Relaxed structures: Y2TeSeF2

Biaxial strain was applied to Y2TeSeF2 in the (010) plane. Positive strain is tensile. Indices refer to the conventional cell of the ordered crystal (C2/m). The atoms and the rest of the lattice relaxed, so that the only stress is the imposed one.

Y2TeSeF2 (C2/m), relaxed in LDA (CP2K):
{"group": "C2/m", "cell": {"a": 18.67, "b": 4.008, "c": 6.921, "beta": 98.35}, "sites": [["F", "4i", 0.2279, 0.5, 0.4178], ["F", "4i", 0.25, 0.5, 0.0893], ["Se", "4i", 0.0854, 0, 0.1998], ["Te", "4i", 0.0992, 0.5, 0.7058], ["Y", "2b", 0, 0.5, 0], ["Y", "2c", 0, 0, 0.5], ["Y", "4i", 0.2383, 0, 0.2478]]}

Y2TeSeF2 (C2/m), -0.5% biaxial strain in the (010) plane, relaxed in r2SCAN (our DFT code):
{"group": "C2/m", "cell": {"a": 18.861, "b": 4.115, "c": 7.071, "beta": 97.74}, "sites": [["F", "4i", 0.2325, 0, 0.9172], ["F", "4i", 0.2454, 0, 0.5844], ["Se", "4i", 0.0848, 0.5, 0.6964], ["Te", "4i", 0.0984, 0, 0.2012], ["Y", "2b", 0, 0.5, 0], ["Y", "2c", 0, 0, 0.5], ["Y", "4i", 0.2388, 0.5, 0.7474]]}

Y2TeSeF2 (C2/m), -0.5% biaxial strain in the (010) plane, relaxed in PBEsol (our DFT code):
{"group": "C2/m", "cell": {"a": 18.775, "b": 4.067, "c": 6.975, "beta": 98.09}, "sites": [["F", "4i", 0.2284, 0.5, 0.4183], ["F", "4i", 0.2499, 0, 0.9112], ["Se", "4i", 0.0852, 0, 0.1976], ["Te", "4i", 0.0986, 0.5, 0.7034], ["Y", "2b", 0, 0.5, 0], ["Y", "2c", 0, 0, 0.5], ["Y", "4i", 0.2387, 0, 0.2478]]}

Y2TeSeF2 (C2/m), -0.5% biaxial strain in the (010) plane, relaxed in LDA (CP2K):
{"group": "C2/m", "cell": {"a": 18.578, "b": 4.022, "c": 6.885, "beta": 98.35}, "sites": [["F", "4i", 0.2279, 0, 0.9178], ["F", "4i", 0.2498, 0.5, 0.4113], ["Se", "4i", 0.0854, 0.5, 0.6988], ["Te", "4i", 0.0992, 0, 0.2048], ["Y", "2b", 0, 0.5, 0], ["Y", "2c", 0, 0, 0.5], ["Y", "4i", 0.2382, 0.5, 0.7474]]}

Y2TeSeF2 (C2/m), +0.5% biaxial strain in the (010) plane, relaxed in r2SCAN (our DFT code):
{"group": "C2/m", "cell": {"a": 19.051, "b": 4.085, "c": 7.142, "beta": 97.74}, "sites": [["F", "4i", 0.2325, 0.5, 0.4167], ["F", "4i", 0.2446, 0.5, 0.0856], ["Se", "4i", 0.0848, 0, 0.1982], ["Te", "4i", 0.0984, 0.5, 0.7031], ["Y", "2b", 0, 0.5, 0], ["Y", "2c", 0, 0, 0.5], ["Y", "4i", 0.2388, 0, 0.2479]]}

Y2TeSeF2 (C2/m), +0.5% biaxial strain in the (010) plane, relaxed in PBEsol (our DFT code):
{"group": "C2/m", "cell": {"a": 18.964, "b": 4.038, "c": 7.045, "beta": 98.09}, "sites": [["F", "4i", 0.2283, 0.5, 0.4185], ["F", "4i", 0.2485, 0.5, 0.0897], ["Se", "4i", 0.0851, 0, 0.1995], ["Te", "4i", 0.0986, 0.5, 0.7054], ["Y", "2b", 0, 0.5, 0], ["Y", "2c", 0, 0, 0.5], ["Y", "4i", 0.2387, 0, 0.2486]]}

Y2TeSeF2 (C2/m), +0.5% biaxial strain in the (010) plane, relaxed in LDA (CP2K):
{"group": "C2/m", "cell": {"a": 18.764, "b": 3.994, "c": 6.954, "beta": 98.35}, "sites": [["F", "4i", 0.2278, 0, 0.9175], ["F", "4i", 0.2495, 0.5, 0.4099], ["Se", "4i", 0.0854, 0.5, 0.7007], ["Te", "4i", 0.0991, 0, 0.2066], ["Y", "2b", 0, 0.5, 0], ["Y", "2c", 0, 0, 0.5], ["Y", "4i", 0.2384, 0.5, 0.748]]}

Y2TeSeF2 (C2/m), +1% biaxial strain in the (010) plane, relaxed in r2SCAN (our DFT code):
{"group": "C2/m", "cell": {"a": 19.145, "b": 4.071, "c": 7.178, "beta": 97.74}, "sites": [["F", "4i", 0.2324, 0, 0.9165], ["F", "4i", 0.2442, 0, 0.5863], ["Se", "4i", 0.0847, 0.5, 0.699], ["Te", "4i", 0.0983, 0, 0.2039], ["Y", "2b", 0, 0.5, 0], ["Y", "2c", 0, 0, 0.5], ["Y", "4i", 0.2388, 0.5, 0.7483]]}

Y2TeSeF2 (C2/m), +1% biaxial strain in the (010) plane, relaxed in PBEsol (our DFT code):
{"group": "C2/m", "cell": {"a": 19.058, "b": 4.024, "c": 7.08, "beta": 98.09}, "sites": [["F", "4i", 0.2283, 0, 0.9186], ["F", "4i", 0.2478, 0, 0.5904], ["Se", "4i", 0.085, 0.5, 0.7004], ["Te", "4i", 0.0986, 0, 0.2063], ["Y", "2b", 0, 0.5, 0], ["Y", "2c", 0, 0, 0.5], ["Y", "4i", 0.2387, 0.5, 0.7491]]}

Y2TeSeF2 (C2/m), +1% biaxial strain in the (010) plane, relaxed in LDA (CP2K):
{"group": "C2/m", "cell": {"a": 18.858, "b": 3.982, "c": 6.989, "beta": 98.35}, "sites": [["F", "4i", 0.2284, 0.5, 0.418], ["F", "4i", 0.2477, 0.5, 0.0894], ["Se", "4i", 0.0853, 0, 0.2015], ["Te", "4i", 0.0991, 0.5, 0.7074], ["Y", "2b", 0, 0.5, 0], ["Y", "2c", 0, 0, 0.5], ["Y", "4i", 0.2383, 0, 0.2484]]}

Y2TeSeF2 (C2/m), +1% biaxial strain in the (010) plane, other dimensions held, relaxed in r2SCAN (our DFT code):
{"group": "C2/m", "cell": {"a": 19.145, "b": 4.099, "c": 7.178, "beta": 97.74}, "sites": [["F", "4i", 0.2337, 0.5, 0.4164], ["F", "4i", 0.2439, 0.5, 0.085], ["Se", "4i", 0.0846, 0, 0.1982], ["Te", "4i", 0.0981, 0.5, 0.7029], ["Y", "2b", 0, 0.5, 0], ["Y", "2c", 0, 0, 0.5], ["Y", "4i", 0.239, 0, 0.2479]]}

Y2TeSeF2 (C2/m), +1% biaxial strain in the (010) plane, other dimensions held, relaxed in PBEsol (our DFT code):
{"group": "C2/m", "cell": {"a": 19.058, "b": 4.052, "c": 7.08, "beta": 98.09}, "sites": [["F", "4i", 0.2294, 0.5, 0.4184], ["F", "4i", 0.2473, 0.5, 0.0891], ["Se", "4i", 0.0849, 0, 0.1996], ["Te", "4i", 0.0984, 0.5, 0.7052], ["Y", "2b", 0, 0.5, 0], ["Y", "2c", 0, 0, 0.5], ["Y", "4i", 0.2388, 0, 0.2487]]}

Y2TeSeF2 (C2/m), +1% biaxial strain in the (010) plane, other dimensions held, relaxed in LDA (CP2K):
{"group": "C2/m", "cell": {"a": 18.858, "b": 4.006, "c": 6.989, "beta": 98.35}, "sites": [["F", "4i", 0.2292, 0, 0.9178], ["F", "4i", 0.2475, 0, 0.5885], ["Se", "4i", 0.0852, 0.5, 0.7008], ["Te", "4i", 0.0989, 0, 0.2065], ["Y", "2b", 0, 0.5, 0], ["Y", "2c", 0, 0, 0.5], ["Y", "4i", 0.2384, 0.5, 0.7481]]}
